Crystal record: LaPdGa3 (I4mm)

This crystal was modelled from LaNiGa3 (I4mm) by replacing Ni by Pd.

How was it computed?
Our DFT code relaxed the cell in r2SCAN, with our DFT code's soft PAW datasets, plane waves to 500 eV, Gaussian smearing of 0.1 eV. A copy was also relaxed with the hybrid HSE06 (our DFT code) and PBEsol (our DFT code).

Computing times, on virtual CPUs of a shared AMD EPYC server
Method | k-points | One run
r2SCAN (our DFT code) | 10×10×10 | 64 s on 1 CPU
PBEsol (our DFT code) | 10×10×10 | 40 s on 1 CPU
SCAN (GPAW) | 10×10×10 | not given
HSE06 (our DFT code) | 8×8×8 | 78 s on 6 CPUs
One run is the wall time to compute the 5-atom cell from scratch, at fixed geometry with those k-points, plus any analysis of its bands, orbitals and charges, which differs between methods.

HSE06 tends to make a metal's bands too wide and its moments too large, so a GGA is often nearer to measurement. The density of states is a broadened average over interpolated bands, and can be 20% or more from the value at the Fermi level itself.

Where are the atoms?
data_LaPdGa3
_symmetry_space_group_name_H-M 'I4mm'
_symmetry_Int_Tables_number 107
_cell_length_a 4.356
_cell_length_b 4.356
_cell_length_c 10.556
_cell_angle_alpha 90
_cell_angle_beta 90
_cell_angle_gamma 90
loop_
_atom_site_label
_atom_site_fract_x
_atom_site_fract_y
_atom_site_fract_z
Pd1 0 0 0.6366
Ga1 0 0 0.4014
Ga2 0 0.5 0.2531
La1 0 0 0.996

What is known of its stability?
At 0 K, r2SCAN finds no imaginary vibration at the zone centre.

What does the calculation predict?
Formation energy (eV/atom): r2SCAN gives −0.800, HSE06 gives −0.866, PBEsol gives −0.765
Volume per atom (Å³): r2SCAN gives 20.03, HSE06 gives 20.12, PBEsol gives 19.54
Bulk modulus (GPa): HSE06 gives 88, PBEsol gives 93
Density of states at E_F (states/eV per atom): r2SCAN gives 0.42, HSE06 gives 0.35, PBEsol gives 0.45
Shear modulus (GPa): PBEsol gives 39
Debye temperature from elasticity (K): PBEsol gives 279

It has no band gap in r2SCAN, and the states at the Fermi level are mainly Ga p and La d. It has none in HSE06 either.